Relaxed structures: Y2Zn5Si

In Y2Zn5Si, one Zn atom in 20 (3-fold site) was replaced by Al or Cu. All runs used one cell of 32 atoms, in which the atoms and the lattice relaxed.

Y2Zn5Si (P21/m), relaxed in r2SCAN:
{"group": "P2_1/m", "cell": {"a": 4.239, "b": 8.697, "c": 8.114, "beta": 105.13}, "sites": [["Si", "2e", 0.445, 0.75, 0.891], ["Y", "2a", 0, 0, 0], ["Y", "2e", 0.1995, 0.25, 0.3988], ["Zn", "2e", 0.4005, 0.25, 0.801], ["Zn", "4f", 0.1877, 0.6069, 0.3752], ["Zn", "4f", 0.351, 0.5243, 0.7023]]}

Y2Zn5Si (P21/m), relaxed in PBEsol:
{"group": "P2_1/m", "cell": {"a": 4.203, "b": 8.632, "c": 8.041, "beta": 105.13}, "sites": [["Si", "2e", 0.4451, 0.75, 0.8912], ["Y", "2a", 0, 0, 0], ["Y", "2e", 0.1992, 0.25, 0.3983], ["Zn", "2e", 0.3999, 0.25, 0.8001], ["Zn", "4f", 0.1881, 0.6068, 0.3759], ["Zn", "4f", 0.3509, 0.5248, 0.7023]]}

Y2Zn5Si (P21/m), relaxed in HSE06:
{"group": "P2_1/m", "cell": {"a": 4.262, "b": 8.789, "c": 8.185, "beta": 105.09}, "sites": [["Si", "2e", 0.4456, 0.75, 0.892], ["Y", "2a", 0, 0, 0], ["Y", "2e", 0.1979, 0.25, 0.3958], ["Zn", "2e", 0.4002, 0.25, 0.8004], ["Zn", "4f", 0.1886, 0.6063, 0.377], ["Zn", "4f", 0.3516, 0.5254, 0.7037]]}

Y2Zn5Si (P21/m), relaxed in HSEsol:
{"group": "P2_1/m", "cell": {"a": 4.217, "b": 8.684, "c": 8.089, "beta": 105.1}, "sites": [["Si", "2e", 0.4454, 0.75, 0.8917], ["Y", "2a", 0, 0, 0], ["Y", "2e", 0.1986, 0.25, 0.3971], ["Zn", "2e", 0.3999, 0.25, 0.7998], ["Zn", "4f", 0.1884, 0.6066, 0.3766], ["Zn", "4f", 0.3512, 0.525, 0.7028]]}

Al substituting for Zn (3-fold site) in Y2Zn5Si (P21/m), 1 in 20, relaxed in r2SCAN:
32
Lattice="-2.1185 7.8368 0 8.4709 -0.0009 0 -4.2354 0.0004 -8.7203" pbc="T T T"
Zn -2.113 2.337 -8.517
Zn 2.112 2.334 -8.508
Zn -2.127 4.892 -7.791
Zn 2.126 4.897 -7.791
Si -2.11 0.88 -6.54
Si 2.111 0.853 -6.54
Y 0.003 3.138 -6.54
Y 4.23 3.078 -6.54
Al -4.233 6.264 -6.54
Zn -0.006 6.278 -6.54
Zn -2.127 4.892 -5.289
Zn 2.126 4.897 -5.289
Zn -2.113 2.337 -4.563
Zn 2.112 2.334 -4.573
Y 0.007 0.004 -4.347
Y 4.229 0.004 -4.348
Zn 0 5.494 -4.152
Zn 4.236 5.502 -4.116
Zn 0 2.934 -3.416
Zn 4.235 2.946 -3.438
Zn 2.118 1.565 -2.182
Zn 6.353 1.565 -2.178
Y -2.117 4.712 -2.178
Y 2.118 4.711 -2.182
Si 0 6.987 -2.192
Si 4.235 6.987 -2.168
Zn -0.001 2.947 -0.922
Zn 4.236 2.934 -0.944
Zn 0.001 5.502 -0.244
Zn 4.235 5.494 -0.209
Y -0.007 0.005 -0.012
Y 4.242 0.003 -0.013

Al substituting for Zn (3-fold site) in Y2Zn5Si (P21/m), 1 in 20, relaxed in PBEsol:
32
Lattice="-2.1002 7.7698 0 8.3965 -0.0012 0 -4.1982 0.0006 -8.6583" pbc="T T T"
Zn -2.096 2.317 -8.454
Zn 2.093 2.311 -8.442
Zn -2.105 4.842 -7.739
Zn 2.104 4.845 -7.738
Si 2.092 0.842 -6.494
Si -2.092 0.877 -6.494
Y 4.193 3.046 -6.494
Y 0.002 3.102 -6.494
Al -4.197 6.205 -6.494
Zn -0.006 6.215 -6.494
Zn -2.105 4.842 -5.249
Zn 2.104 4.845 -5.249
Zn -2.096 2.317 -4.533
Zn 2.093 2.311 -4.545
Y 0.006 0.004 -4.317
Y 4.192 0.005 -4.319
Zn 0 5.451 -4.117
Zn 4.198 5.454 -4.084
Zn 0.001 2.918 -3.396
Zn 4.196 2.926 -3.413
Zn 2.099 1.559 -2.168
Zn 6.297 1.559 -2.162
Y -2.099 4.679 -2.163
Y 2.099 4.678 -2.166
Si 0 6.93 -2.176
Si 4.199 6.93 -2.153
Zn -0.002 2.927 -0.917
Zn 4.199 2.917 -0.933
Zn 0 5.455 -0.245
Zn 4.198 5.451 -0.212
Y -0.006 0.006 -0.01
Y 4.204 0.003 -0.012

Al substituting for Zn (3-fold site) in Y2Zn5Si (P21/m), 1 in 20, relaxed in HSE06:
32
Lattice="-2.1313 7.8993 0 8.5212 -0.0011 0 -4.2606 0.0005 -8.8059" pbc="T T T"
Zn -2.126 2.341 -8.591
Zn 2.124 2.341 -8.582
Zn -2.139 4.917 -7.873
Zn 2.138 4.923 -7.872
Si -2.123 0.871 -6.604
Si 2.124 0.851 -6.604
Y 0.003 3.136 -6.604
Y 4.254 3.081 -6.604
Al -4.257 6.315 -6.604
Zn -0.007 6.321 -6.604
Zn -2.139 4.917 -5.336
Zn 2.138 4.923 -5.336
Zn -2.126 2.341 -4.618
Zn 2.124 2.341 -4.627
Y 0.007 0.003 -4.391
Y 4.254 0.003 -4.394
Zn -0.001 5.548 -4.181
Zn 4.261 5.56 -4.154
Zn -0.001 2.971 -3.453
Zn 4.26 2.984 -3.48
Zn 2.129 1.584 -2.204
Zn 6.39 1.583 -2.199
Y -2.13 4.776 -2.199
Y 2.131 4.776 -2.204
Si 0 7.053 -2.213
Si 4.261 7.052 -2.19
Zn 0 2.985 -0.923
Zn 4.26 2.97 -0.95
Zn 4.26 5.547 -0.222
Zn 0.001 5.561 -0.249
Y 4.268 0.002 -0.012
Y 8.515 0.002 -0.009

Al substituting for Zn (3-fold site) in Y2Zn5Si (P21/m), 1 in 20, relaxed in HSEsol:
32
Lattice="-2.1079 7.8114 0 8.4267 -0.0013 0 -4.2133 0.0007 -8.7056" pbc="T T T"
Zn -2.102 2.323 -8.498
Zn 2.1 2.322 -8.488
Zn -2.114 4.863 -7.782
Zn 2.113 4.869 -7.781
Si 2.099 0.844 -6.529
Si -2.098 0.87 -6.529
Y 0.002 3.113 -6.529
Y 4.207 3.054 -6.529
Al -4.21 6.241 -6.529
Zn -0.008 6.247 -6.529
Zn -2.114 4.863 -5.277
Zn 2.113 4.869 -5.277
Zn -2.102 2.323 -4.56
Zn 2.1 2.322 -4.57
Y 0.007 0.003 -4.339
Y 4.206 0.005 -4.345
Zn -0.001 5.481 -4.138
Zn 4.214 5.49 -4.106
Zn 0 2.936 -3.412
Zn 4.212 2.948 -3.436
Zn 2.106 1.57 -2.179
Zn 6.319 1.569 -2.174
Y -2.106 4.71 -2.174
Y 2.107 4.71 -2.179
Si 0 6.971 -2.188
Si 4.213 6.971 -2.165
Zn -0.001 2.949 -0.916
Zn 4.213 2.936 -0.941
Zn 0 5.49 -0.247
Zn 4.213 5.48 -0.215
Y 4.221 0.003 -0.014
Y 8.419 0.004 -0.008

Cu substituting for Zn (3-fold site) in Y2Zn5Si (P21/m), 1 in 20, relaxed in r2SCAN:
32
Lattice="-2.1224 7.8232 0 8.4874 -0.0006 0 -4.2437 0.0003 -8.6654" pbc="T T T"
Y -2.134 7.817 -8.645
Y 2.133 7.815 -8.642
Zn 2.122 2.333 -8.458
Zn -2.125 2.322 -8.44
Zn -2.134 4.901 -7.731
Zn 2.136 4.903 -7.73
Si -2.123 0.798 -6.499
Si 2.12 0.859 -6.499
Y -0.002 3.126 -6.499
Y 4.246 3.146 -6.499
Cu -4.251 6.283 -6.499
Zn 0.001 6.271 -6.499
Zn -2.134 4.901 -5.267
Zn 2.136 4.903 -5.268
Zn -2.125 2.322 -4.558
Zn 2.122 2.333 -4.54
Y -2.134 7.817 -4.353
Y 2.133 7.815 -4.356
Zn 4.246 5.517 -4.15
Zn 0 5.487 -4.127
Zn -0.005 2.931 -3.408
Zn 4.246 2.929 -3.407
Zn 2.123 1.547 -2.162
Zn 6.366 1.547 -2.17
Y -2.122 4.699 -2.166
Y 2.121 4.699 -2.167
Si 0.001 6.964 -2.173
Si 4.245 6.964 -2.16
Zn 0.003 2.929 -0.926
Zn 4.238 2.931 -0.925
Zn 0.002 5.517 -0.183
Zn 4.244 5.487 -0.206

Cu substituting for Zn (3-fold site) in Y2Zn5Si (P21/m), 1 in 20, relaxed in PBEsol:
32
Lattice="-2.1052 7.7488 0 8.4187 -0.0006 0 -4.2093 0.0003 -8.6004" pbc="T T T"
Y -2.114 7.743 -8.582
Y 2.114 7.742 -8.579
Zn -2.107 2.299 -8.37
Zn 2.104 2.313 -8.391
Zn -2.118 4.85 -7.674
Zn 2.12 4.854 -7.673
Si -2.105 0.783 -6.45
Si 2.103 0.85 -6.45
Y -0.001 3.091 -6.45
Y 4.21 3.107 -6.45
Cu -4.214 6.208 -6.45
Zn 0.001 6.205 -6.45
Zn -2.118 4.85 -5.227
Zn 2.12 4.854 -5.228
Zn -2.107 2.299 -4.531
Zn 2.104 2.313 -4.51
Y -2.114 7.743 -4.318
Y 2.114 7.742 -4.321
Zn 0 5.432 -4.093
Zn 4.211 5.465 -4.112
Zn -0.006 2.906 -3.381
Zn 4.213 2.909 -3.385
Zn 6.314 1.541 -2.155
Y 2.104 4.66 -2.151
Si 0.001 6.9 -2.158
Zn 2.104 1.542 -2.145
Y -2.105 4.66 -2.149
Si 4.21 6.9 -2.142
Zn 0.004 2.909 -0.916
Zn 4.203 2.905 -0.919
Zn 4.209 5.432 -0.207
Zn 0.002 5.466 -0.188

Cu substituting for Zn (3-fold site) in Y2Zn5Si (P21/m), 1 in 20, relaxed in HSE06:
32
Lattice="-2.1361 7.8962 0 8.5416 -0.0007 0 -4.2708 0.0004 -8.7496" pbc="T T T"
Y -2.146 7.891 -8.731
Y 2.145 7.89 -8.726
Zn -2.138 2.333 -8.511
Zn 2.135 2.344 -8.53
Zn -2.145 4.931 -7.813
Zn 2.148 4.932 -7.812
Si -2.137 0.794 -6.562
Si 2.133 0.854 -6.562
Y -0.002 3.129 -6.562
Y 4.273 3.152 -6.562
Cu -4.281 6.337 -6.562
Zn 0 6.321 -6.562
Zn -2.145 4.931 -5.311
Zn 2.148 4.932 -5.313
Zn -2.138 2.333 -4.613
Zn 2.135 2.344 -4.594
Y -2.146 7.891 -4.394
Y 2.145 7.89 -4.398
Zn 0 5.55 -4.156
Zn 4.273 5.577 -4.183
Zn -0.006 2.974 -3.447
Zn 4.273 2.969 -3.445
Zn 2.137 1.569 -2.183
Zn 6.408 1.568 -2.192
Y -2.136 4.771 -2.187
Y 2.135 4.771 -2.188
Si 0.002 7.04 -2.192
Si 4.273 7.04 -2.182
Zn 0.002 2.969 -0.93
Zn 4.265 2.973 -0.927
Zn 4.271 5.55 -0.219
Zn 0.002 5.578 -0.192

Cu substituting for Zn (3-fold site) in Y2Zn5Si (P21/m), 1 in 20, relaxed in HSEsol:
32
Lattice="-2.1129 7.8018 0 8.4495 -0.0006 0 -4.2247 0.0003 -8.6464" pbc="T T T"
Y -2.123 7.796 -8.628
Y 2.122 7.795 -8.625
Zn -2.115 2.312 -8.414
Zn 2.112 2.324 -8.433
Zn -2.123 4.875 -7.718
Zn 2.126 4.877 -7.717
Si -2.114 0.787 -6.485
Si 2.11 0.848 -6.485
Y -0.002 3.104 -6.485
Y 4.227 3.124 -6.485
Zn 0.001 6.242 -6.485
Cu -4.233 6.253 -6.485
Zn -2.123 4.875 -5.252
Zn 2.126 4.877 -5.253
Zn -2.115 2.312 -4.555
Zn 2.112 2.324 -4.536
Y -2.123 7.796 -4.342
Y 2.122 7.795 -4.345
Zn 0 5.475 -4.111
Zn 4.227 5.505 -4.136
Zn -0.006 2.934 -3.403
Zn 4.227 2.931 -3.402
Zn 2.114 1.555 -2.157
Zn 6.339 1.554 -2.166
Y -2.113 4.702 -2.161
Y 2.112 4.702 -2.162
Si 0.002 6.953 -2.168
Si 4.226 6.953 -2.155
Zn 0.003 2.932 -0.921
Zn 4.219 2.934 -0.92
Zn 0.002 5.505 -0.188
Zn 4.225 5.474 -0.212
